Relaxed structures: NiCu

Films of NiCu with (110) faces were cut to different thicknesses. Each has the bulk's composition, and bare surfaces. Indices refer to the conventional cell of the ordered crystal (P4/mmm). On the cubic axes of the simpler crystal in which Cu and Ni aren't told apart, (110) is of the type {100}. The in-plane lattice was held at the bulk's, and all atoms relaxed.

NiCu (P4/mmm), relaxed in BLYP (SIESTA):
{"group": "P4/mmm", "cell": {"a": 2.541, "c": 3.653}, "sites": [["Cu", "1a", 0, 0, 0], ["Ni", "1d", 0.5, 0.5, 0.5]]}

The (110) surface of NiCu (P4/mmm), 3.5 Å film, relaxed in PBE (VASP):
4
Lattice="3.6089 0 0 0 3.5476 0 0 0 14.7717" pbc="T T F"
Cu 0 1.774 6.485
Ni 1.804 0 6.593
Ni 1.804 1.774 8.178
Cu 0 0 8.287

The (110) surface of NiCu (P4/mmm), 3.5 Å film, relaxed in BLYP (SIESTA):
4
Lattice="3.6556 0 0 0 3.5921 0 0 0 14.7717" pbc="T T F"
Cu 0 1.796 6.472
Ni 1.828 0 6.594
Ni 1.828 1.796 8.177
Cu 0 0 8.299

The (110) surface of NiCu (P4/mmm), 7.1 Å film, relaxed in PBE (VASP):
8
Lattice="3.6089 0 0 0 3.5476 0 0 0 18.3151" pbc="T T F"
Cu 0 1.774 6.494
Ni 1.804 0 6.586
Cu 0 0 8.27
Ni 1.804 1.774 8.26
Cu 0 1.774 10.045
Ni 1.804 0 10.055
Ni 1.804 1.774 11.729
Cu 0 0 11.821

The (110) surface of NiCu (P4/mmm), 7.1 Å film, relaxed in BLYP (SIESTA):
8
Lattice="3.6556 0 0 0 3.5921 0 0 0 18.3151" pbc="T T F"
Cu 0 1.796 6.458
Ni 1.828 0 6.569
Ni 1.828 1.796 8.248
Cu 0 0 8.261
Ni 1.828 0 10.067
Cu 0 1.796 10.055
Ni 1.828 1.796 11.747
Cu 0 0 11.857

The (110) surface of NiCu (P4/mmm), 10.6 Å film, relaxed in PBE (VASP):
12
Lattice="3.6089 0 0 0 3.5476 0 0 0 21.8585" pbc="T T F"
Cu 0 1.774 6.487
Ni 1.804 0 6.573
Cu 0 0 8.268
Ni 1.804 1.774 8.251
Ni 1.804 0 10.048
Cu 0 1.774 10.041
Cu 0 0 11.818
Ni 1.804 1.774 11.81
Ni 1.804 0 13.607
Cu 0 1.774 13.59
Ni 1.804 1.774 15.285
Cu 0 0 15.371

The (110) surface of NiCu (P4/mmm), 10.6 Å film, relaxed in BLYP (SIESTA):
12
Lattice="3.6556 0 0 0 3.5921 0 0 0 21.8585" pbc="T T F"
Cu 0 1.796 6.432
Ni 1.828 0 6.535
Cu 0 0 8.237
Ni 1.828 1.796 8.221
Ni 1.828 0 10.037
Cu 0 1.796 10.031
Cu 0 0 11.828
Ni 1.828 1.796 11.821
Ni 1.828 0 13.637
Cu 0 1.796 13.621
Ni 1.828 1.796 15.324
Cu 0 0 15.427

The (110) surface of NiCu (P4/mmm), 14.2 Å film, relaxed in PBE (VASP):
16
Lattice="3.6089 0 0 0 3.5476 0 0 0 25.4019" pbc="T T F"
Cu 0 1.774 6.488
Ni 1.804 0 6.574
Cu 0 0 8.267
Ni 1.804 1.774 8.256
Ni 1.804 0 10.042
Cu 0 1.774 10.042
Cu 0 0 11.816
Ni 1.804 1.774 11.808
Ni 1.804 0 13.594
Cu 0 1.774 13.586
Cu 0 0 15.36
Ni 1.804 1.774 15.36
Ni 1.804 0 17.146
Cu 0 1.774 17.135
Ni 1.804 1.774 18.828
Cu 0 0 18.914

The (110) surface of NiCu (P4/mmm), 14.2 Å film, relaxed in BLYP (SIESTA):
16
Lattice="3.6556 0 0 0 3.5921 0 0 0 25.4019" pbc="T T F"
Cu 0 1.796 6.408
Ni 1.828 0 6.512
Cu 0 0 8.213
Ni 1.828 1.796 8.2
Ni 1.828 0 10.011
Cu 0 1.796 10.009
Cu 0 0 11.804
Ni 1.828 1.796 11.798
Ni 1.828 0 13.604
Cu 0 1.796 13.598
Cu 0 0 15.393
Ni 1.828 1.796 15.391
Ni 1.828 0 17.201
Cu 0 1.796 17.188
Ni 1.828 1.796 18.89
Cu 0 0 18.994
